Gd4Ru7Ge6 (Im-3m)

The starting structure is that of Tm4Os7Ge6 (Im-3m), with Tm replaced by Gd, and Os replaced by Ru.

VASP relaxed the atoms and the lattice in PBE+U, with PBE PAW potentials (Ge_d, Ru_pv, Gd), a 520 eV cutoff, Gaussian smearing of 0.1 eV, U = 6 eV on Gd f and 5×5×5 k-points along the computed cell's own vectors. The spins are collinear and spin–orbit coupling is left out, so no moment has an orbital part. An atom's moment is the part within a sphere round it, so the atoms' moments needn't add up to the cell's. In a test, a search of spin orders like the one below ended with antiparallel spins for three in four known antiferromagnets, and with parallel ones for seven in eight ferromagnets.

Computing times, on virtual CPUs of a shared Intel Xeon server
Method | k-points | Work | Runs | Total CPU time
PBE+U (VASP) | 5×5×5 | 1 cell of 17 atoms, relaxed | 4 | 13 h
A total includes any relaxation, mostly from another method's geometry, and further runs for band edges, spin states, other properties or references, whose cells and meshes can differ.

The PBE+U formation energy is against the pure elements, each relaxed by the same method, and has no fitted corrections. In a test on known compounds, such values lay typically 0.05 eV per atom from measured enthalpies, and over 0.18 in one case of ten. It doesn't show whether the crystal is stable against other compounds.

Net spin moment of the 17-atom cell: PBE+U gives 27.68 μB
Formation energy: PBE+U gives −0.539 eV/atom
Volume: PBE+U gives 17.60 Å³ per atom

In PBE+U the state given has parallel spins, and no gap or one of under 0.1 eV. Its spins started with sizes of 7 μB on Gd. The crystal was first relaxed from a start with parallel spins, and two other patterns of signs were then tried at that geometry. The first state is the one given. The nearest other had antiparallel spins that don't cancel, with a net moment of 13.80 μB for this cell, and lay 3 meV per atom of Gd above it. So small a difference leaves the true order open. The relaxation kept the symmetry of the atoms and their starting spins. Any distortions of under 0.02 Å were then averaged out.

The crystal is cubic, Im-3m (No. 229), with a = 8.427 Å. These and the sites are of the conventional cell, and the computed one has 17 atoms.

Element | Site | Position | Spin moment in PBE+U (μB)
Ge | 12e | 0, 0, 0.3180 | 0.00
Ru | 12d | 0, 1/4, 1/2 | −0.16
Ru | 2a | 0, 0, 0 | 0.03
Gd | 8c | 1/4, 1/4, 1/4 | 6.89